Relaxed structures: RuNi2Al3

In RuNi2Al3, one Al atom in 18 (next to 6 Ni and 2 Ru) was replaced by Si or Ge. All runs used one cell of 36 atoms, in which the atoms and the lattice relaxed.

RuNi2Al3 (P-3m1), relaxed in BEEF-vdW (VASP):
{"group": "P-3m1", "cell": {"a": 4.152, "c": 5.108}, "sites": [["Al", "1b", 0, 0, 0.5], ["Al", "2d", "1/3", "2/3", 0.1751], ["Ni", "2d", "1/3", "2/3", 0.6725], ["Ru", "1a", 0, 0, 0]]}

Si substituting for Al (next to 6 Ni and 2 Ru) in RuNi2Al3 (P-3m1), 1 in 18, relaxed in r2SCAN (our DFT code):
{"group": "P-31m", "cell": {"a": 7.101, "c": 10.087}, "sites": [["Al", "1b", 0, 0, 0.5], ["Al", "2c", "1/3", "2/3", 0], ["Al", "2d", "1/3", "2/3", 0.5], ["Al", "6k", 0, 0.3321, 0.3373], ["Al", "6k", 0, 0.3374, 0.837], ["Ni", "6k", 0, 0.3253, 0.084], ["Ni", "6k", 0, 0.3326, 0.5866], ["Ru", "2e", 0, 0, 0.2438], ["Ru", "4h", "1/3", "2/3", 0.2497], ["Si", "1a", 0, 0, 0]]}

Si substituting for Al (next to 6 Ni and 2 Ru) in RuNi2Al3 (P-3m1), 1 in 18, relaxed in PBEsol (our DFT code):
{"group": "P-31m", "cell": {"a": 7.095, "c": 10.08}, "sites": [["Al", "1b", 0, 0, 0.5], ["Al", "2c", "1/3", "2/3", 0], ["Al", "2d", "1/3", "2/3", 0.5], ["Al", "6k", 0, 0.332, 0.3377], ["Al", "6k", 0, 0.3377, 0.8374], ["Ni", "6k", 0, 0.3251, 0.0844], ["Ni", "6k", 0, 0.3326, 0.5872], ["Ru", "2e", 0, 0, 0.2436], ["Ru", "4h", "1/3", "2/3", 0.2497], ["Si", "1a", 0, 0, 0]]}

Si substituting for Al (next to 6 Ni and 2 Ru) in RuNi2Al3 (P-3m1), 1 in 18, relaxed in BEEF-vdW (VASP):
{"group": "P-31m", "cell": {"a": 7.181, "c": 10.197}, "sites": [["Al", "1b", 0, 0, 0.5], ["Al", "2c", "1/3", "2/3", 0], ["Al", "2d", "1/3", "2/3", 0.5], ["Al", "6k", 0, 0.332, 0.3375], ["Al", "6k", 0, 0.3377, 0.8372], ["Ni", "6k", 0, 0.3257, 0.0842], ["Ni", "6k", 0, 0.3325, 0.5869], ["Ru", "2e", 0, 0, 0.2433], ["Ru", "4h", "1/3", "2/3", 0.2497], ["Si", "1a", 0, 0, 0]]}

Si substituting for Al (next to 6 Ni and 2 Ru) in RuNi2Al3 (P-3m1), 1 in 18, relaxed in r2SCAN+rVV10 (our DFT code):
{"group": "P-31m", "cell": {"a": 7.085, "c": 10.067}, "sites": [["Al", "1b", 0, 0, 0.5], ["Al", "2c", "1/3", "2/3", 0], ["Al", "2d", "1/3", "2/3", 0.5], ["Al", "6k", 0, 0.3321, 0.3375], ["Al", "6k", 0, 0.3373, 0.8372], ["Ni", "6k", 0, 0.3255, 0.0841], ["Ni", "6k", 0, 0.3326, 0.5867], ["Ru", "2e", 0, 0, 0.2439], ["Ru", "4h", "1/3", "2/3", 0.2497], ["Si", "1a", 0, 0, 0]]}

Si substituting for Al (next to 6 Ni and 2 Ru) in RuNi2Al3 (P-3m1), 1 in 18, relaxed in HSE06 (our DFT code):
{"group": "P-31m", "cell": {"a": 7.098, "c": 10.059}, "sites": [["Al", "1b", 0, 0, 0.5], ["Al", "2c", "1/3", "2/3", 0], ["Al", "2d", "1/3", "2/3", 0.5], ["Al", "6k", 0, 0.3322, 0.3364], ["Al", "6k", 0, 0.3372, 0.8364], ["Ni", "6k", 0, 0.3255, 0.0853], ["Ni", "6k", 0, 0.3322, 0.588], ["Ru", "2e", 0, 0, 0.2437], ["Ru", "4h", "1/3", "2/3", 0.2497], ["Si", "1a", 0, 0, 0]]}

Ge substituting for Al (next to 6 Ni and 2 Ru) in RuNi2Al3 (P-3m1), 1 in 18, relaxed in r2SCAN (our DFT code):
{"group": "P-31m", "cell": {"a": 7.112, "c": 10.117}, "sites": [["Al", "1a", 0, 0, 0], ["Al", "2c", "1/3", "2/3", 0], ["Al", "2d", "1/3", "2/3", 0.5], ["Al", "6k", 0, 0.3325, 0.1622], ["Al", "6k", 0, 0.3376, 0.6639], ["Ge", "1b", 0, 0, 0.5], ["Ni", "6k", 0, 0.3302, 0.414], ["Ni", "6k", 0, 0.3328, 0.9138], ["Ru", "2e", 0, 0, 0.2531], ["Ru", "4h", "1/3", "2/3", 0.2495]]}

Ge substituting for Al (next to 6 Ni and 2 Ru) in RuNi2Al3 (P-3m1), 1 in 18, relaxed in PBEsol (our DFT code):
{"group": "P-31m", "cell": {"a": 7.105, "c": 10.108}, "sites": [["Al", "1a", 0, 0, 0], ["Al", "2c", "1/3", "2/3", 0], ["Al", "2d", "1/3", "2/3", 0.5], ["Al", "6k", 0, 0.3325, 0.8382], ["Al", "6k", 0, 0.3377, 0.3366], ["Ge", "1b", 0, 0, 0.5], ["Ni", "6k", 0, 0.3299, 0.5864], ["Ni", "6k", 0, 0.3328, 0.0868], ["Ru", "2e", 0, 0, 0.2533], ["Ru", "4h", "1/3", "2/3", 0.2496]]}

Ge substituting for Al (next to 6 Ni and 2 Ru) in RuNi2Al3 (P-3m1), 1 in 18, relaxed in BEEF-vdW (VASP):
{"group": "P-31m", "cell": {"a": 7.194, "c": 10.228}, "sites": [["Al", "1a", 0, 0, 0], ["Al", "2c", "1/3", "2/3", 0], ["Al", "2d", "1/3", "2/3", 0.5], ["Al", "6k", 0, 0.3325, 0.838], ["Al", "6k", 0, 0.3376, 0.3363], ["Ge", "1b", 0, 0, 0.5], ["Ni", "6k", 0, 0.3309, 0.5864], ["Ni", "6k", 0, 0.3328, 0.0865], ["Ru", "2e", 0, 0, 0.253], ["Ru", "4h", "1/3", "2/3", 0.2494]]}

Ge substituting for Al (next to 6 Ni and 2 Ru) in RuNi2Al3 (P-3m1), 1 in 18, relaxed in r2SCAN+rVV10 (our DFT code):
{"group": "P-31m", "cell": {"a": 7.096, "c": 10.095}, "sites": [["Al", "1a", 0, 0, 0], ["Al", "2c", "1/3", "2/3", 0], ["Al", "2d", "1/3", "2/3", 0.5], ["Al", "6k", 0, 0.3325, 0.8379], ["Al", "6k", 0, 0.3376, 0.3363], ["Ge", "1b", 0, 0, 0.5], ["Ni", "6k", 0, 0.3301, 0.586], ["Ni", "6k", 0, 0.3328, 0.0863], ["Ru", "2e", 0, 0, 0.253], ["Ru", "4h", "1/3", "2/3", 0.2495]]}

Ge substituting for Al (next to 6 Ni and 2 Ru) in RuNi2Al3 (P-3m1), 1 in 18, relaxed in HSE06 (our DFT code):
{"group": "P-31m", "cell": {"a": 7.107, "c": 10.092}, "sites": [["Al", "1a", 0, 0, 0], ["Al", "2c", "1/3", "2/3", 0], ["Al", "2d", "1/3", "2/3", 0.5], ["Al", "6k", 0, 0.3326, 0.8368], ["Al", "6k", 0, 0.3374, 0.3356], ["Ge", "1b", 0, 0, 0.5], ["Ni", "6k", 0, 0.3303, 0.5875], ["Ni", "6k", 0, 0.3326, 0.0874], ["Ru", "2e", 0, 0, 0.2526], ["Ru", "4h", "1/3", "2/3", 0.2493]]}
